TaSnW2S8 (Pmm2)

TaSnW2S8 was modelled from TaNbW2S8 (Pmm2; itself made from WS2 by substitution) by replacing Nb by Sn.

Method
The geometry is from PBE+D3(BJ) (VASP, 500 eV cutoff) under symmetry constraints.

Computing times, on virtual CPUs of a shared server
Method | k-points | One run
PBE+D3(BJ) (VASP) | 10×3×6 | 2.5 min on 6 CPUs
r2SCAN (VASP) | 10×3×6 | 4.1 min on 4 CPUs
One run is the wall time to compute the 12-atom cell from scratch, at fixed geometry with those k-points, plus any analysis of its bands, orbitals and charges, which differs between methods.

A machine-learned potential finds that this structure, once disturbed, distorts and gains at least 6 meV per atom. The density of states is a broadened average over interpolated bands, and can be 20% or more from the value at the Fermi level itself. The formation energy's elemental references include the S8 molecule.

Properties
Property | PBE+D3(BJ)
Formation energy (eV/atom) | −0.703
Volume per atom (Å³) | 19.00
Density of states within 0.4 eV of E_F (states/eV per atom) | 0.23

It has no band gap in PBE+D3(BJ), and the states at the Fermi level are mainly Ta d and S p.

Structure
The crystal is orthorhombic (Pmm2). Its primitive cell in extended XYZ format, in Å:
12
Lattice="3.3025 0 0 0 12.0158 0 0 0 5.7453" pbc="T T T"
S 1.651 1.612 1.072
S 0 7.528 1.918
S 1.651 10.403 1.072
S 0 4.488 1.918
S 0 1.629 3.707
S 1.651 7.531 4.793
S 0 10.387 3.707
S 1.651 4.485 4.793
Sn 1.651 0 4.802
Ta 0 0 1.895
W 1.651 6.008 0.96
W 0 6.008 3.834